Computed properties of Au2CdSiSe2STe (Cm)

Au2CdSiSe2STe was derived from Ag2CdSiS3Te (Cm) by replacing Ag by Au, then replacing 66.7% of the S by Se in an ordered pattern.

How was it computed?
Structure relaxed by HSE06 in our DFT code. Also run on that structure: v2-sregTM (VASP). Relaxed separately: r2SCAN (our DFT code) and PBEsol (our DFT code).

Computing times, on virtual CPUs of a shared AMD EPYC server
Method | k-points | One run
HSE06 (our DFT code) | 3×3×3 | 2 min on 1 CPU
PBEsol (our DFT code) | 5×5×5 | 1.7 min on 1 CPU
r2SCAN (our DFT code) | 5×5×5 | 2.5 min on 1 CPU
v2-sregTM (VASP) | 5×5×5 | not given
One run is the wall time to compute the 8-atom cell from scratch, at fixed geometry with those k-points, plus any analysis of its bands, orbitals and charges, which differs between methods. Semilocal runs correct the energies, forces and stresses of HSE06 (our DFT code) for a coarse k-mesh, and a single run's time leaves them out.

Spin-orbit coupling is left out of the properties listed below, though the crystal holds Te. The formation energy's elemental references include the S8 molecule. v2-sregTM is a simplified and regularised form of Tao and Mo's meta-GGA. v2-sregTM typically makes a semiconductor's gap 0.9 eV too narrow. The HSE06 k-mesh is coarse, which can put its gap about 0.05 eV off.

What does the calculation predict?
Property | HSE06 | r2SCAN | v2-sregTM | PBEsol
Band gap (eV) | 1.01 | 0.53 | 0.52 | 0.14
Formation energy (eV/atom) | −0.291 | −0.277 | n/a | −0.193
Volume per atom (Å³) | 26.50 | 26.00 | n/a | 24.46
Bulk modulus (GPa) | n/a | n/a | n/a | 35
Harmonic-mean electron mass (m_e) | n/a | 0.596 | 0.539 | n/a
Harmonic-mean hole mass (m_e) | n/a | 0.40 | 0.44 | n/a

In HSE06 the gap is indirect. The machine-learned potential SevenNet-0 has no result, as it relaxes the crystal to another structure.

What is known of its stability?
At 0 K, HSE06 finds a vibration that is very soft or unstable, though PBEsol finds no imaginary vibration at the zone centre.

Where are the atoms?
The crystal is monoclinic (Cm). Its primitive cell in fractional coordinates:
a, b, c = 6.123, 6.123, 7.362 Å; α, β, γ = 118.2°, 118.2°, 83.78°
Si 0.0359 0.0359 0.4987
S 0.1547 0.1547 0.3268
Se 0.3298 0.882 0.7331
Se 0.882 0.3298 0.7331
Au 0.7406 0.149 0.037
Au 0.149 0.7406 0.037
Cd 0.6469 0.6469 0.5753
Te 0.6752 0.6752 0.222

Si has 1 S at 2.12, 2 Se at 2.31 and 1 Te at 2.54 Å.